Pb2SnS2Te (Imm2)

The starting structure is that of PbS (Fm-3m), with 1/3 of the S replaced by Te and 1/3 of the Pb replaced by Sn in one ordered arrangement.

How was it computed?
We optimised the atoms and lattice with plane-wave PBEsol in VASP, keeping the symmetry. We then ran LAK (VASP) on the result. For comparison we relaxed it with the machine-learned potential PET-OMat-S.

Computing times, on virtual CPUs of a shared server
Method | k-points | One run
PBEsol (VASP) | 9×9×9 | 5.7 min on 1 CPU
LAK (VASP) | 9×9×9 | 9.8 min on 1 CPU
PET-OMat-S | n/a | under 1 s on 1 CPU
One run is the wall time to compute the 6-atom cell from scratch, at fixed geometry with those k-points, plus any analysis of its bands, orbitals and charges, which differs between methods.

A machine-learned potential finds that this structure, once disturbed, distorts and gains at least 20 meV per atom. Spin-orbit coupling is left out of the properties listed below, though the crystal holds Pb and Te. The formation energy's elemental references include the S8 molecule.

Where are the atoms?
The crystal is orthorhombic (Imm2). Its primitive cell in extended XYZ format, in Å:
6
Lattice="-4.25 0 0 0 6.1042 0 2.125 -3.0521 -6.3945" pbc="T T T"
S -2.125 0 -2.126
S 0 3.052 -4.311
Sn 0 0 -4.058
Te -2.125 0 -6.316
Pb 0 0 -0.035
Pb -2.125 3.052 -2.339

Sn has 4 S at 2.87 to 3.06 and 2 Te at 3.10 Å.

What is known of its stability?
At 0 K, PET-OMat-S finds it unstable, with imaginary vibration at the zone centre (down to 110i cm⁻¹).

What does the calculation predict?
Band gap (eV): PBEsol gives 0.04, LAK gives 0.42
Formation energy (eV/atom): PBEsol gives −0.412, PET-OMat-S gives −0.422
Volume per atom (Å³): PBEsol gives 27.65, PET-OMat-S gives 29.33
Harmonic-mean hole mass (m_e): LAK gives 0.10

The PBEsol gap is so narrow that the bands may be crossed or inverted.